Relaxed structures: BaSrSnS4

In BaSrSnS4, a fraction x of the Sn atoms was replaced by Hf. Every composition used one cell of 14 atoms with 2 of these sites, and the atoms and the lattice relaxed.

Ba2Sr2HfSnS8 (Pm), unstable to distortion according to a learned potential, relaxed in PBEsol (VASP):
{"group": "Pm", "cell": {"a": 6.993, "b": 6.82, "c": 8.527, "beta": 107.89}, "sites": [["Ba", "1a", 0.7567, 0, 0.5609], ["Ba", "1b", 0.24, 0.5, 0.4374], ["Hf", "1b", 0.7373, 0.5, 0.8133], ["S", "1a", 0.0617, 0, 0.9071], ["S", "1a", 0.0695, 0, 0.3721], ["S", "1b", 0.9286, 0.5, 0.6284], ["S", "1b", 0.9333, 0.5, 0.0915], ["S", "2c", 0.5005, 0.263, 0.2452], ["S", "2c", 0.5018, 0.2407, 0.7553], ["Sn", "1a", 0.2634, 0, 0.1867], ["Sr", "1a", 0.722, 0, 0.0559], ["Sr", "1b", 0.2831, 0.5, 0.9457]]}

Ba2Sr2HfSnS8 (Pm), unstable to distortion according to a learned potential, relaxed in r2SCAN (VASP):
{"group": "Pm", "cell": {"a": 7.086, "b": 6.978, "c": 8.622, "beta": 107.81}, "sites": [["Ba", "1a", 0.7585, 0, 0.5617], ["Ba", "1b", 0.2379, 0.5, 0.4365], ["Hf", "1b", 0.7383, 0.5, 0.8135], ["S", "1a", 0.0631, 0, 0.9105], ["S", "1a", 0.0681, 0, 0.3679], ["S", "1b", 0.931, 0.5, 0.6326], ["S", "1b", 0.9329, 0.5, 0.0884], ["S", "2c", 0.4952, 0.2581, 0.2437], ["S", "2c", 0.5067, 0.2446, 0.7569], ["Sn", "1a", 0.2622, 0, 0.1863], ["Sr", "1a", 0.7197, 0, 0.0541], ["Sr", "1b", 0.2845, 0.5, 0.9472]]}
